Relaxed structures: Ge4S2TeSe

In Ge4S2TeSe, every Ge atom was replaced by Cd or Sn. Each began in the structure of Ge4S2TeSe, and the atoms and the lattice relaxed within its symmetry.

Ge4S2TeSe (Pm), relaxed in rVV10:
{"group": "Pm", "cell": {"a": 4.591, "b": 3.912, "c": 11.156, "beta": 90.14}, "sites": [["Ge", "1a", 0.1425, 0, 0.1252], ["Ge", "1a", 0.8222, 0, 0.6389], ["Ge", "1b", 0.4123, 0.5, 0.8876], ["Ge", "1b", 0.6023, 0.5, 0.3703], ["S", "1a", 0.2578, 0, 0.3402], ["S", "1a", 0.7536, 0, 0.856], ["Se", "1b", 0.7622, 0.5, 0.1425], ["Te", "1b", 0.2471, 0.5, 0.6393]]}

Sn4S2TeSe (Pm), held on the lattice of Ge4S2TeSe, relaxed in rVV10:
{"group": "Pm", "cell": {"a": 4.58, "b": 3.917, "c": 11.213, "beta": 90.36}, "sites": [["S", "1a", 0.2319, 0, 0.3493], ["S", "1a", 0.7827, 0, 0.8571], ["Se", "1b", 0.7366, 0.5, 0.1384], ["Sn", "1a", 0.1592, 0, 0.1177], ["Sn", "1a", 0.8, 0, 0.6214], ["Sn", "1b", 0.4004, 0.5, 0.8974], ["Sn", "1b", 0.623, 0.5, 0.382], ["Te", "1b", 0.2662, 0.5, 0.6366]]}
